Crystal record: Ta2VRu (P4/mmm)

This crystal was derived from Ta2VFe (P4/mmm) by replacing Fe by Ru.

How was it computed?
Structure relaxed by PBEsol in the program VASP. Also run on that structure: TASK (VASP). Relaxed separately: the machine-learned potential PET-OMat-S and r2SCAN (VASP).

Computing times, on virtual CPUs of a shared Intel Xeon server
Method | k-points | One run
PBEsol (VASP) | 13×13×6 | not given
TASK (VASP) | 13×13×6 | not given
r2SCAN (VASP) | 13×13×6 | not given
RPA@PBEsol (VASP) | n/a | not given
PET-OMat-S | n/a | under 1 s on 1 CPU
PBEsol+DMFT (w2dynamics) | 12×12×6 | 11 min on 8 CPUs
One run is the wall time to compute the 4-atom cell from scratch, at fixed geometry with those k-points, plus any analysis of its bands, orbitals and charges, which differs between methods. The RPA's time for a cell covers about twenty starts of its program, on the primitive cell and several k-meshes, which count as one run. DMFT's k-points and times are for primitive cells, which can have fewer atoms, and one run covers its bands and all the iterations of its loop.

TASK is a meta-GGA for band gaps, whose exchange depends strongly on the kinetic energy density, with LDA correlation. The density of states is a broadened average over interpolated bands, and can be 20% or more from the value at the Fermi level itself.

Where are the atoms?
Tetragonal, P4/mmm (No. 123), with a = 3.115 Å, c = 6.309 Å
V 1c (1/2, 1/2, 0)
Ru 1d (1/2, 1/2, 1/2)
Ta 2g (0, 0, 0.246)

What is known of its stability?
At 0 K, PET-OMat-S finds no imaginary vibration in a supercell of 16 atoms. The RPA's numerical error is about 5 meV per atom in a crystal with a clear gap and 15 in one without (40 in a magnetic metal), or at times three times that, so it doesn't resolve smaller differences. In RPA@PBEsol (VASP), at the PBEsol geometry and so with some strain energy, this crystal's formation energy from the elements is −0.321 eV/atom.

What does the calculation predict?
Property | Method and value
Formation energy (eV/atom) | PBEsol gives −0.299, PET-OMat-S gives −0.303, r2SCAN gives −0.350
Volume per atom (Å³) | PBEsol gives 15.31, PET-OMat-S gives 15.82, r2SCAN gives 15.63
Bulk modulus (GPa) | PET-OMat-S gives 222
Density of states within 0.4 eV of E_F (states/eV per atom) | PBEsol gives 0.60, TASK gives 0.51, r2SCAN gives 0.56

It has no band gap in PBEsol, and the states at the Fermi level are mainly V d and Ta d. Dynamical mean-field theory (PBEsol+DMFT in w2dynamics; U = 4.7 eV and J = 0.62 eV on Ru d; U = 4.9 eV and J = 0.64 eV on V d) describes the paramagnet at 600 K. Such results depend on U and J. The paramagnet is a Fermi liquid. It has a mass enhancement of 1.2 and no large unscreened d moment.